Relaxed structures: Ta2O5

Films of Ta2O5 with (010) faces were cut to different thicknesses. Each has the bulk's composition, and bare surfaces. The in-plane lattice was held at the bulk's, and all atoms relaxed.

The (010) surface of Ta2O5 (Cmmm), 6.5 Å film, relaxed in PBEsol (VASP):
7
Lattice="3.8659 0 0 0 3.8437 0 0 0 17.8179" pbc="T T F"
O 0 0 6.646
O 1.933 1.922 6.684
Ta 0 1.922 7.03
O 0 1.922 8.909
Ta 0 1.922 10.788
O 1.933 1.922 11.134
O 0 0 11.172

The (010) surface of Ta2O5 (Cmmm), 13.0 Å film, relaxed in PBEsol (VASP):
14
Lattice="3.8659 0 0 0 3.8437 0 0 0 24.3219" pbc="T T F"
O 0 0 6.669
O 1.933 1.922 6.657
Ta 0 1.922 7.026
O 0 1.922 8.906
Ta 0 1.922 10.809
O 1.933 1.922 10.841
O 0 0 11.329
O 0 1.922 12.993
Ta 0 0 13.513
O 1.933 0 13.481
O 0 0 15.416
Ta 0 0 17.296
O 1.933 0 17.665
O 0 1.922 17.653

The (010) surface of Ta2O5 (Cmmm), 19.5 Å film, relaxed in PBEsol (VASP):
21
Lattice="3.8659 0 0 0 3.8437 0 0 0 30.8259" pbc="T T F"
O 0 0 6.664
O 1.933 1.922 6.652
Ta 0 1.922 7.021
O 0 1.922 8.901
Ta 0 1.922 10.803
O 1.933 1.922 10.837
O 0 0 11.319
O 0 1.922 12.995
Ta 0 0 13.508
O 1.933 0 13.468
O 0 0 15.413
Ta 0 0 17.318
O 1.933 0 17.358
O 0 1.922 17.831
O 0 0 19.507
Ta 0 1.922 20.023
O 1.933 1.922 19.989
O 0 1.922 21.925
Ta 0 1.922 23.805
O 0 0 24.162
O 1.933 1.922 24.173
